Relaxed structures: Hf12Zn11CoN4

A second Co atom was put on Zn sites at different distances from the first, in Co-doped Hf3Zn3N. All runs used one cell of 28 atoms, in which the atoms and the lattice relaxed.

Hf12Zn11CoN4 (R3m), relaxed in r2SCAN (our DFT code):
{"group": "R3m", "cell": {"a": 8.432, "c": 20.583}, "sites": [["Co", "3a", 0, 0, 0.842], ["Hf", "9b", 0.0831, 0.5416, 0.9774], ["Hf", "9b", 0.0842, 0.5421, 0.7292], ["Hf", "9b", 0.2053, 0.4107, 0.8533], ["Hf", "9b", 0.211, 0.422, 0.6021], ["N", "3a", 0, 0, 0.1252], ["N", "9b", 0.1672, 0.3345, 0.9593], ["Zn", "3a", 0, 0, 0.4184], ["Zn", "3a", 0, 0, 0.6249], ["Zn", "9b", 0.107, 0.2141, 0.7236], ["Zn", "9b", 0.1686, 0.3372, 0.4581], ["Zn", "9b", 0.2177, 0.1088, 0.5268]]}

Hf12Zn11CoN4 (R3m), relaxed in PBEsol (our DFT code):
{"group": "R3m", "cell": {"a": 8.382, "c": 20.444}, "sites": [["Co", "3a", 0, 0, 0.841], ["Hf", "9b", 0.0836, 0.5418, 0.9777], ["Hf", "9b", 0.0842, 0.5421, 0.7292], ["Hf", "9b", 0.2054, 0.4109, 0.8532], ["Hf", "9b", 0.2108, 0.4217, 0.6022], ["N", "3a", 0, 0, 0.1254], ["N", "9b", 0.167, 0.334, 0.9589], ["Zn", "3a", 0, 0, 0.4183], ["Zn", "3a", 0, 0, 0.6249], ["Zn", "9b", 0.1072, 0.2144, 0.7237], ["Zn", "9b", 0.1686, 0.3371, 0.4584], ["Zn", "9b", 0.2177, 0.1089, 0.5269]]}

Hf12Zn11CoN4 (R3m), relaxed in vdW-DF3-opt1 (Quantum ESPRESSO):
{"group": "R3m", "cell": {"a": 8.376, "c": 20.435}, "sites": [["Co", "3a", 0, 0, 0.8418], ["Hf", "9b", 0.0833, 0.5417, 0.9777], ["Hf", "9b", 0.0842, 0.5421, 0.7292], ["Hf", "9b", 0.2055, 0.4109, 0.8533], ["Hf", "9b", 0.2109, 0.4218, 0.6022], ["N", "3a", 0, 0, 0.1255], ["N", "9b", 0.167, 0.334, 0.959], ["Zn", "3a", 0, 0, 0.4178], ["Zn", "3a", 0, 0, 0.6248], ["Zn", "9b", 0.1079, 0.2157, 0.7234], ["Zn", "9b", 0.1687, 0.3373, 0.4583], ["Zn", "9b", 0.2191, 0.1095, 0.527]]}

Hf6Zn5CoN2 (Cm), close pair, relaxed in r2SCAN (our DFT code):
{"group": "Cm", "cell": {"a": 14.447, "b": 8.366, "c": 8.42, "beta": 124.85}, "sites": [["Co", "2a", 0.1618, 0, 0.8449], ["Co", "2a", 0.3746, 0, 0.1221], ["Hf", "2a", 0.0599, 0.5, 0.064], ["Hf", "2a", 0.1898, 0, 0.1794], ["Hf", "2a", 0.3121, 0.5, 0.8124], ["Hf", "2a", 0.4398, 0.5, 0.4388], ["Hf", "4b", 0.0046, 0.1844, 0.8118], ["Hf", "4b", 0.2515, 0.3117, 0.4373], ["Hf", "4b", 0.2524, 0.3034, 0.0621], ["Hf", "4b", 0.4972, 0.3067, 0.1849], ["N", "2a", 0.3741, 0.5, 0.6252], ["N", "2a", 0.3748, 0.5, 0.1248], ["N", "4b", 0.1243, 0.2509, 0.1257], ["Zn", "2a", 0.0781, 0.5, 0.4139], ["Zn", "2a", 0.083, 0.5, 0.7483], ["Zn", "2a", 0.168, 0, 0.505], ["Zn", "2a", 0.3749, 0, 0.624], ["Zn", "4b", 0.1264, 0.2461, 0.6288], ["Zn", "4b", 0.33, 0.1568, 0.836], ["Zn", "4b", 0.4182, 0.1591, 0.4119]]}

Hf6Zn5CoN2 (Cm), close pair, relaxed in PBEsol (our DFT code):
{"group": "Cm", "cell": {"a": 14.352, "b": 8.314, "c": 8.371, "beta": 124.81}, "sites": [["Co", "2a", 0.1636, 0, 0.8451], ["Co", "2a", 0.3731, 0, 0.1213], ["Hf", "2a", 0.0599, 0.5, 0.0639], ["Hf", "2a", 0.1899, 0, 0.1804], ["Hf", "2a", 0.3121, 0.5, 0.8124], ["Hf", "2a", 0.4395, 0.5, 0.4382], ["Hf", "4b", 0.0043, 0.1847, 0.8122], ["Hf", "4b", 0.2513, 0.3121, 0.4371], ["Hf", "4b", 0.2524, 0.3035, 0.0618], ["Hf", "4b", 0.4974, 0.307, 0.1851], ["N", "2a", 0.3746, 0.5, 0.1247], ["N", "2a", 0.3748, 0.5, 0.6255], ["N", "4b", 0.1247, 0.2506, 0.1256], ["Zn", "2a", 0.0778, 0.5, 0.4133], ["Zn", "2a", 0.0832, 0.5, 0.7488], ["Zn", "2a", 0.1678, 0, 0.5048], ["Zn", "2a", 0.3749, 0, 0.6242], ["Zn", "4b", 0.1262, 0.246, 0.629], ["Zn", "4b", 0.3301, 0.1572, 0.8358], ["Zn", "4b", 0.4182, 0.1592, 0.4122]]}

Hf6Zn5CoN2 (Ima2), middle pair, relaxed in r2SCAN (our DFT code):
{"group": "Ima2", "cell": {"a": 8.406, "b": 11.885, "c": 8.39}, "sites": [["Co", "4b", 0.25, 0.5334, 0.067], ["Hf", "4b", 0.25, 0.1839, 0.7493], ["Hf", "4b", 0.25, 0.5615, 0.7617], ["Hf", "8c", 0.0618, 0.1265, 0.065], ["Hf", "8c", 0.0625, 0.1212, 0.4441], ["N", "4a", 0, 0, 0.2474], ["N", "4b", 0.25, 0.2486, 0.9986], ["Zn", "4a", 0, 0, 0.7468], ["Zn", "4b", 0.25, 0.5442, 0.4096], ["Zn", "4b", 0.25, 0.7472, 0.0022], ["Zn", "8c", 0.0895, 0.7045, 0.2496]]}

Hf6Zn5CoN2 (Ima2), middle pair, relaxed in PBEsol (our DFT code):
{"group": "Ima2", "cell": {"a": 8.361, "b": 11.812, "c": 8.332}, "sites": [["Co", "4b", 0.25, 0.5342, 0.5689], ["Hf", "4b", 0.25, 0.1839, 0.2494], ["Hf", "4b", 0.25, 0.5615, 0.2606], ["Hf", "8c", 0.0621, 0.1263, 0.5647], ["Hf", "8c", 0.0625, 0.1216, 0.9438], ["N", "4a", 0, 0, 0.7485], ["N", "4b", 0.25, 0.2492, 0.4988], ["Zn", "4a", 0, 0, 0.2463], ["Zn", "4b", 0.25, 0.5441, 0.9101], ["Zn", "4b", 0.25, 0.747, 0.5017], ["Zn", "8c", 0.0894, 0.7046, 0.7494]]}

Hf6Zn5CoN2 (R-3m), far pair, relaxed in r2SCAN (our DFT code):
{"group": "R-3m", "cell": {"a": 8.418, "c": 20.475}, "sites": [["Co", "6c", 0, 0, 0.2831], ["Hf", "18h", 0.0778, 0.5389, 0.605], ["Hf", "18h", 0.0889, 0.5445, 0.8559], ["N", "3a", 0, 0, 0], ["N", "9d", 0, 0.5, 0.5], ["Zn", "3b", 0, 0, 0.5], ["Zn", "9e", 0, 0.5, 0], ["Zn", "18h", 0.107, 0.2141, 0.599]]}

Hf6Zn5CoN2 (R-3m), far pair, relaxed in PBEsol (our DFT code):
{"group": "R-3m", "cell": {"a": 8.371, "c": 20.334}, "sites": [["Co", "6c", 0, 0, 0.2838], ["Hf", "18h", 0.078, 0.539, 0.6051], ["Hf", "18h", 0.0888, 0.5444, 0.8556], ["N", "3a", 0, 0, 0], ["N", "9d", 0, 0.5, 0.5], ["Zn", "3b", 0, 0, 0.5], ["Zn", "9e", 0, 0.5, 0], ["Zn", "18h", 0.1072, 0.2143, 0.599]]}

Hf6Zn5CoN2 (R-3m), far pair, relaxed in vdW-DF3-opt1 (Quantum ESPRESSO):
{"group": "R-3m", "cell": {"a": 8.365, "c": 20.331}, "sites": [["Co", "6c", 0, 0, 0.2831], ["Hf", "18h", 0.078, 0.539, 0.6051], ["Hf", "18h", 0.0889, 0.5444, 0.8557], ["N", "3a", 0, 0, 0], ["N", "9d", 0, 0.5, 0.5], ["Zn", "3b", 0, 0, 0.5], ["Zn", "9e", 0, 0.5, 0], ["Zn", "18h", 0.1079, 0.2157, 0.5987]]}
